Relaxed structures: Mn2BiCl

Hydrostatic pressure was applied to Mn2BiCl. The atoms and the lattice relaxed at each pressure.

Mn2BiCl (P3m1), spin-polarized, unstable to distortion according to a learned potential, relaxed in PBE:
{"group": "P3m1", "cell": {"a": 4.119, "c": 6.488}, "sites": [["Bi", "1a", 0, 0, 0], ["Cl", "1b", "1/3", "2/3", 0.4999], ["Mn", "1c", "2/3", "1/3", 0.2317], ["Mn", "1c", "2/3", "1/3", 0.7683]]}

Mn2BiCl (P3m1), at 1.5 GPa, spin-polarized, relaxed in PBE:
{"group": "P3m1", "cell": {"a": 4.057, "c": 6.395}, "sites": [["Bi", "1a", 0, 0, 0], ["Cl", "1b", "1/3", "2/3", 0.5003], ["Mn", "1c", "2/3", "1/3", 0.238], ["Mn", "1c", "2/3", "1/3", 0.7617]]}

Mn2BiCl (started in P3m1), at 3 GPa, spin-polarized, relaxed in PBE:
{"group": "P-6m2", "cell": {"a": 4.002, "c": 6.32}, "sites": [["Bi", "1f", "2/3", "1/3", 0.5], ["Cl", "1a", 0, 0, 0], ["Mn", "2h", "1/3", "2/3", 0.2561]]}

Mn2BiCl (started in P3m1), at 6 GPa, spin-polarized, relaxed in PBE:
{"group": "P-6m2", "cell": {"a": 3.292, "c": 7.909}, "sites": [["Bi", "1f", "2/3", "1/3", 0.5], ["Cl", "1a", 0, 0, 0], ["Mn", "2h", "1/3", "2/3", 0.2254]]}
